Magnetic moments of Y3Co6NiC2 (P63/mmc)

The starting structure is that of Y3Ni7B2 (P63/mmc), with the Ni on one of its sites replaced by Co, and B replaced by C.

Method
VASP relaxed the atoms and the lattice in PBE, with PBE PAW potentials (C, Co, Ni_pv, Y_sv), a 520 eV cutoff, Gaussian smearing of 0.1 eV and 6×6×2 k-points along the computed cell's own vectors. The spins are collinear and spin–orbit coupling is left out, so no moment has an orbital part. An atom's moment is the part within a sphere round it, so the atoms' moments needn't add up to the cell's.

Computing times, on virtual CPUs of a shared server
Method | k-points | Work | Runs | Total CPU time
PBE (VASP) | 6×6×2 | 1 cell of 24 atoms, relaxed | 4 | 5.8 h
A total includes any relaxation, mostly from another method's geometry, and further runs for band edges, spin states, other properties or references, whose cells and meshes can differ.

The PBE formation energy is against the pure elements, each relaxed by the same method, and has no fitted corrections. In a test on known compounds, such values lay typically 0.05 eV per atom from measured enthalpies, and over 0.18 in one case of ten. It doesn't show whether the crystal is stable against other compounds.

Results
Property | Method and value
Net spin moment of the 24-atom cell | PBE gives 0.01 μB
Formation energy | PBE gives −0.256 eV/atom
Volume | PBE gives 12.82 Å³ per atom

In PBE the state given has no atom with a moment of 0.1 μB or more, and no gap or one of under 0.1 eV. Its spins started with sizes of 2.5 μB on Co and 1.5 μB on Ni. The crystal was first relaxed from a start with parallel spins, and two other patterns of signs were then tried at that geometry. Both ended with much the same moments as the first. An order that wasn't tried may lie lower. The relaxation kept the symmetry of the atoms and their starting spins. Any distortions of under 0.02 Å were then averaged out.

Structure
The crystal is hexagonal (P63/mmc). Its 24-atom cell in JSON:
{"lattice_angstrom": [[5.0685, 0.0, 0.0], [-2.5343, 4.3895, 0.0], [0.0, 0.0, 13.8345]], "species": ["C", "C", "C", "C", "Co", "Co", "Co", "Co", "Co", "Co", "Co", "Co", "Co", "Co", "Co", "Co", "Ni", "Ni", "Y", "Y", "Y", "Y", "Y", "Y"], "fractional": [[0.3333, 0.6667, 0.25], [0.6667, 0.3333, 0.75], [0.0, 0.0, 0.25], [0.0, 0.0, 0.75], [0.1646, 0.8354, 0.3447], [0.1646, 0.3293, 0.3447], [0.6707, 0.8354, 0.3447], [0.8354, 0.1646, 0.6553], [0.8354, 0.6707, 0.6553], [0.3293, 0.1646, 0.6553], [0.8354, 0.1646, 0.8447], [0.8354, 0.6707, 0.8447], [0.3293, 0.1646, 0.8447], [0.1646, 0.8354, 0.1553], [0.1646, 0.3293, 0.1553], [0.6707, 0.8354, 0.1553], [0.0, 0.0, 0.5], [0.0, 0.0, 0.0], [0.3333, 0.6667, 0.9674], [0.6667, 0.3333, 0.0326], [0.6667, 0.3333, 0.4674], [0.3333, 0.6667, 0.5326], [0.3333, 0.6667, 0.75], [0.6667, 0.3333, 0.25]]}

Spin moments in μB, in the same order of atoms:
PBE: 0.00 0.00 0.00 0.00 0.00 0.00 0.00 0.00 0.00 0.00 0.00 0.00 0.00 0.00 0.00 0.00 0.00 0.00 0.00 0.00 0.00 0.00 0.00 0.00